Relaxed structures: PrNiO2

In PrNiO2, a fraction x of the O atoms was replaced by N. Every composition used one cell of 8 atoms with 4 of these sites, and the atoms and the lattice relaxed.

PrNiON (Pmmm), spin-polarized, relaxed in PBEsol (VASP):
{"group": "Pmmm", "cell": {"a": 3.204, "b": 3.778, "c": 3.826}, "sites": [["N", "1d", 0.5, 0, 0.5], ["Ni", "1h", 0.5, 0.5, 0.5], ["O", "1f", 0.5, 0.5, 0], ["Pr", "1a", 0, 0, 0]]}
